Relaxed structures: ZrSi

Films of ZrSi with (010) faces were cut to different thicknesses. Each has the bulk's composition, and bare surfaces. The in-plane lattice was held at the bulk's, and all atoms relaxed.

ZrSi (Pnma), relaxed in PBE (GPAW):
{"group": "Pnma", "cell": {"a": 7.009, "b": 3.803, "c": 5.318}, "sites": [["Si", "4c", 0.0427, 0.25, 0.6385], ["Zr", "4c", 0.1761, 0.25, 0.1256]]}

The (010) surface of ZrSi (Pnma), 3.8 Å film, relaxed in PBE (GPAW):
8
Lattice="5.3178 0 0 0 7.0094 0 0 0 14.9015" pbc="T T F"
Si 0.551 3.242 6.411
Si 2.107 6.746 6.411
Zr 3.259 2.263 6.641
Zr 4.718 5.768 6.641
Zr 0.6 1.242 8.261
Zr 2.059 4.746 8.261
Si 3.21 0.263 8.491
Si 4.766 3.768 8.491

The (010) surface of ZrSi (Pnma), 5.7 Å film, relaxed in PBE (GPAW):
12
Lattice="5.3178 0 0 0 7.0094 0 0 0 16.8031" pbc="T T F"
Si 0.54 3.225 6.421
Si 2.119 6.73 6.421
Zr 3.231 2.264 6.644
Zr 4.746 5.769 6.644
Si 3.399 0.275 8.402
Zr 0.642 1.232 8.402
Si 4.578 3.779 8.402
Zr 2.017 4.737 8.402
Zr 3.231 2.264 10.159
Zr 4.746 5.769 10.159
Si 0.54 3.225 10.382
Si 2.119 6.73 10.382

The (010) surface of ZrSi (Pnma), 7.6 Å film, relaxed in PBE (GPAW):
16
Lattice="5.3178 0 0 0 7.0094 0 0 0 18.7046" pbc="T T F"
Si 0.539 3.263 6.444
Si 2.12 6.767 6.444
Zr 3.248 2.294 6.656
Zr 4.728 5.799 6.656
Si 3.394 0.301 8.417
Zr 0.654 1.252 8.358
Si 4.583 3.805 8.417
Zr 2.005 4.757 8.358
Zr 3.313 2.253 10.347
Si 0.735 3.204 10.288
Zr 4.664 5.757 10.347
Si 1.924 6.709 10.288
Zr 0.589 1.21 12.049
Zr 2.07 4.715 12.049
Si 3.198 0.242 12.261
Si 4.779 3.747 12.261
